Relaxed structures: Ti5MoN6

A uniaxial stress strained Ti5MoN6 along [001]. Positive strain is tensile. Indices refer to the conventional cell of the ordered crystal (C2/m). On the cubic axes of the simpler crystal in which Ti and Mo aren't told apart, [001] is of the type <110>. The atoms and the rest of the lattice relaxed, so that the only stress is the imposed one.

Ti5MoN6 (C2/m), -1.2% uniaxial strain along [001], relaxed in r2SCAN (VASP):
{"group": "C2/m", "cell": {"a": 9.534, "b": 4.261, "c": 5.948, "beta": 108.19}, "sites": [["Mo", "2a", 0, 0, 0], ["N", "2b", 0, 0.5, 0], ["N", "2d", 0, 0.5, 0.5], ["N", "4i", 0.1715, 0, 0.3425], ["N", "4i", 0.172, 0, 0.8292], ["Ti", "2c", 0, 0, 0.5], ["Ti", "4i", 0.1595, 0.5, 0.3295], ["Ti", "4i", 0.1698, 0.5, 0.8349]]}

Ti5MoN6 (C2/m), -1.2% uniaxial strain along [001], relaxed in PBEsol (VASP):
{"group": "C2/m", "cell": {"a": 9.464, "b": 4.227, "c": 5.897, "beta": 108.18}, "sites": [["Mo", "2a", 0, 0, 0], ["N", "2b", 0, 0.5, 0], ["N", "2d", 0, 0.5, 0.5], ["N", "4i", 0.1706, 0, 0.341], ["N", "4i", 0.1712, 0, 0.83], ["Ti", "2c", 0, 0, 0.5], ["Ti", "4i", 0.1611, 0.5, 0.3309], ["Ti", "4i", 0.1689, 0.5, 0.8339]]}

Ti5MoN6 (C2/m), -2.4% uniaxial strain along [001], relaxed in r2SCAN (VASP):
{"group": "C2/m", "cell": {"a": 9.571, "b": 4.265, "c": 5.876, "beta": 107.89}, "sites": [["Mo", "2a", 0, 0, 0], ["N", "2b", 0, 0.5, 0], ["N", "2d", 0, 0.5, 0.5], ["N", "4i", 0.1718, 0, 0.3421], ["N", "4i", 0.1721, 0, 0.8297], ["Ti", "2c", 0, 0, 0.5], ["Ti", "4i", 0.1598, 0.5, 0.3295], ["Ti", "4i", 0.1688, 0.5, 0.8347]]}

Ti5MoN6 (C2/m), -2.4% uniaxial strain along [001], relaxed in PBEsol (VASP):
{"group": "C2/m", "cell": {"a": 9.502, "b": 4.23, "c": 5.825, "beta": 107.88}, "sites": [["Mo", "2a", 0, 0, 0], ["N", "2b", 0, 0.5, 0], ["N", "2d", 0, 0.5, 0.5], ["N", "4i", 0.1709, 0, 0.3408], ["N", "4i", 0.1713, 0, 0.8304], ["Ti", "2c", 0, 0, 0.5], ["Ti", "4i", 0.1612, 0.5, 0.3308], ["Ti", "4i", 0.1682, 0.5, 0.8338]]}

Ti5MoN6 (C2/m), -3.6% uniaxial strain along [001], relaxed in r2SCAN (VASP):
{"group": "C2/m", "cell": {"a": 9.608, "b": 4.269, "c": 5.803, "beta": 107.59}, "sites": [["Mo", "2a", 0, 0, 0], ["N", "2b", 0, 0.5, 0], ["N", "2d", 0, 0.5, 0.5], ["N", "4i", 0.1721, 0, 0.3419], ["N", "4i", 0.1722, 0, 0.8301], ["Ti", "2c", 0, 0, 0.5], ["Ti", "4i", 0.16, 0.5, 0.3296], ["Ti", "4i", 0.1682, 0.5, 0.8346]]}

Ti5MoN6 (C2/m), -3.6% uniaxial strain along [001], relaxed in PBEsol (VASP):
{"group": "C2/m", "cell": {"a": 9.541, "b": 4.234, "c": 5.754, "beta": 107.57}, "sites": [["Mo", "2a", 0, 0, 0], ["N", "2b", 0, 0.5, 0], ["N", "2d", 0, 0.5, 0.5], ["N", "4i", 0.1711, 0, 0.3406], ["N", "4i", 0.1713, 0, 0.8306], ["Ti", "2c", 0, 0, 0.5], ["Ti", "4i", 0.1613, 0.5, 0.3307], ["Ti", "4i", 0.1676, 0.5, 0.8337]]}

Ti5MoN6 (C2/m), -3.6% uniaxial strain along [001], other dimensions held, relaxed in r2SCAN (VASP):
{"group": "C2/m", "cell": {"a": 9.464, "b": 4.257, "c": 5.803, "beta": 107.86}, "sites": [["Mo", "2a", 0, 0, 0], ["N", "2b", 0, 0.5, 0], ["N", "2d", 0, 0.5, 0.5], ["N", "4i", 0.1718, 0, 0.3423], ["N", "4i", 0.172, 0, 0.8296], ["Ti", "2c", 0, 0, 0.5], ["Ti", "4i", 0.1605, 0.5, 0.3299], ["Ti", "4i", 0.1687, 0.5, 0.8344]]}

Ti5MoN6 (C2/m), -3.6% uniaxial strain along [001], other dimensions held, relaxed in PBEsol (VASP):
{"group": "C2/m", "cell": {"a": 9.391, "b": 4.223, "c": 5.754, "beta": 107.87}, "sites": [["Mo", "2a", 0, 0, 0], ["N", "2b", 0, 0.5, 0], ["N", "2d", 0, 0.5, 0.5], ["N", "4i", 0.1709, 0, 0.341], ["N", "4i", 0.1713, 0, 0.8302], ["Ti", "2c", 0, 0, 0.5], ["Ti", "4i", 0.1618, 0.5, 0.3312], ["Ti", "4i", 0.168, 0.5, 0.8336]]}
